Relaxed structures: HfVSe3Te

In HfVSe3Te, the spins of the V atoms were started parallel, alternating in sign from one plane of V to the next, or absent. Indices refer to the conventional cell of the ordered crystal (Pm). The atoms, the lattice and the sizes of the moments relaxed in each state.

HfVSe3Te (Pm), spins ferromagnetic, relaxed in rev-vdW-DF2 (VASP):
{"group": "Pm", "cell": {"a": 6.252, "b": 3.607, "c": 12.596, "beta": 90.02}, "sites": [["Hf", "1a", 0.0056, 0, 0.9974], ["Hf", "1a", 0.0207, 0, 0.5029], ["Se", "1a", 0.2447, 0, 0.6777], ["Se", "1a", 0.2481, 0, 0.1715], ["Se", "1a", 0.757, 0, 0.8288], ["Se", "1b", 0.2554, 0.5, 0.4082], ["Se", "1b", 0.2647, 0.5, 0.9131], ["Se", "1b", 0.7488, 0.5, 0.0847], ["Te", "1a", 0.7261, 0, 0.3257], ["Te", "1b", 0.712, 0.5, 0.5918], ["V", "1b", 0.0074, 0.5, 0.7565], ["V", "1b", 0.0095, 0.5, 0.2416]]}

HfVSe3Te (Pm), no spin, relaxed in rev-vdW-DF2 (VASP):
{"group": "Pm", "cell": {"a": 6.289, "b": 3.567, "c": 12.469, "beta": 90.02}, "sites": [["Hf", "1a", 0.0091, 0, 0.998], ["Hf", "1a", 0.0194, 0, 0.5029], ["Se", "1a", 0.2422, 0, 0.6791], ["Se", "1a", 0.2524, 0, 0.1708], ["Se", "1a", 0.7553, 0, 0.8298], ["Se", "1b", 0.2529, 0.5, 0.406], ["Se", "1b", 0.2687, 0.5, 0.9122], ["Se", "1b", 0.7472, 0.5, 0.0845], ["Te", "1a", 0.7276, 0, 0.3245], ["Te", "1b", 0.712, 0.5, 0.5941], ["V", "1b", 0.0063, 0.5, 0.761], ["V", "1b", 0.0069, 0.5, 0.2372]]}
